Gd6TeO12 (R-3)

Gd6TeO12 was derived from Y6TeO12 (R-3) by replacing Y by Gd.

Method
Structure relaxed by PBEsol in our DFT code. Relaxed separately: the hybrid HSE06 (our DFT code).

Computing times, on virtual CPUs of a shared AMD EPYC server
Method | k-points | One run
PBEsol (our DFT code) | 3×3×3 | 66 s on 1 CPU
r2SCAN (our DFT code) | 3×3×3 | 34 s on 2 CPUs
mBEEF (VASP) | 3×3×3 | not given
HSE06 (our DFT code) | 3×3×3 | 62 s on 4 CPUs
HSEsol (our DFT code) | 3×3×3 | 59 s on 4 CPUs
One run is the wall time to compute the 19-atom cell from scratch, at fixed geometry with those k-points, plus any analysis of its bands, orbitals and charges, which differs between methods. Semilocal runs correct the energies, forces and stresses of HSE06 (our DFT code) and HSEsol (our DFT code) for a coarse k-mesh, and a single run's time leaves them out.

Spin-orbit coupling is left out of the properties listed below, though the crystal holds Te. PBEsol: Without U the 4f levels lie too near the Fermi level. HSE06: An open 4f shell can settle in one of several states, which need not be the lowest. The HSE06 k-mesh is coarse, which can put its gap about 0.05 eV off. Bulk Gd6TeO12 was computed with parallel spins. At its relaxed geometry under PBEsol, the lower of two antiparallel starts ends within 15 meV per magnetic atom, so the true order is left open.

Structure
The crystal is trigonal (R-3). Its primitive cell in POSCAR format:
Gd6TeO12
1.0
4.9325 2.8478 3.1425
-4.9325 2.8478 3.1425
0 -5.6956 3.1425
O Gd Te
12 6 1
Direct
0.5638 0.8226 0.4069
0.4362 0.1774 0.5931
0.8226 0.4069 0.5638
0.1774 0.5931 0.4362
0.4069 0.5638 0.8226
0.5931 0.4362 0.1774
0.0685 0.2959 0.9673
0.9315 0.7041 0.0327
0.2959 0.9673 0.0685
0.7041 0.0327 0.9315
0.9673 0.0685 0.2959
0.0327 0.9315 0.7041
0.3122 0.61 0.1444
0.6878 0.39 0.8556
0.61 0.1444 0.3122
0.39 0.8556 0.6878
0.1444 0.3122 0.61
0.8556 0.6878 0.39
0 0 0

Properties
Band gap (eV): PBEsol gives 2.14, HSE06 gives 4.41
Formation energy (eV/atom): PBEsol gives −3.130, HSE06 gives −3.121
Spin moment per atom (μB): PBEsol gives 2.21, HSE06 gives 2.21
Volume per atom (Å³): PBEsol gives 13.94, HSE06 gives 14.19

In PBEsol the valence edge is mainly O p and Gd f.

Stability
At 0 K, PBEsol finds no imaginary vibration at the zone centre.